Relaxed structures: NbV3O8

The amount of N in NbV3O8 was varied, by putting it in place of one O atom (site 1 of 6) in cells of 24 and 12 atoms. In each cell the atoms and the lattice relaxed.

N substituting for O (site 1 of 6) in NbV3O8 (Pmm2), 6.25% N, spin-polarized, relaxed in PBEsol (Quantum ESPRESSO):
{"group": "Fmm2", "cell": {"a": 7.731, "b": 11.975, "c": 17.004}, "sites": [["N", "4a", 0, 0, 0.2978], ["Nb", "8b", 0.25, 0.25, 0.4312], ["O", "4a", 0, 0, 0.7899], ["O", "8b", 0.25, 0.25, 0.0479], ["O", "8c", 0, 0.127, 0.1297], ["O", "8c", 0, 0.1273, 0.63], ["O", "8c", 0, 0.2473, 0.46], ["O", "8d", 0.2496, 0, 0.2016], ["O", "16e", 0.248, 0.1253, 0.869], ["V", "4a", 0, 0, 0.1849], ["V", "4a", 0, 0, 0.6841], ["V", "8c", 0, 0.2498, 0.0751], ["V", "8d", 0.2371, 0, 0.3081]]}

N substituting for O (site 1 of 6) in NbV3O8 (Pmm2), 12.5% N, spin-polarized, relaxed in PBEsol (Quantum ESPRESSO):
12
Lattice="0 -3.8498 0 -6.2366 0 0 0 0 -7.8266" pbc="T T T"
V 0 -1.925 -6.882
O 0 0 -6.826
O -4.564 -1.925 -6.122
O -1.673 -1.925 -6.122
V -3.118 -1.925 -5.214
O -3.118 0 -4.732
O -3.118 -1.925 -3.259
Nb -3.118 0 -2.738
O -4.618 0 -1.705
O -1.619 0 -1.705
N 0 -1.925 -0.847
V 0 0 -0.807
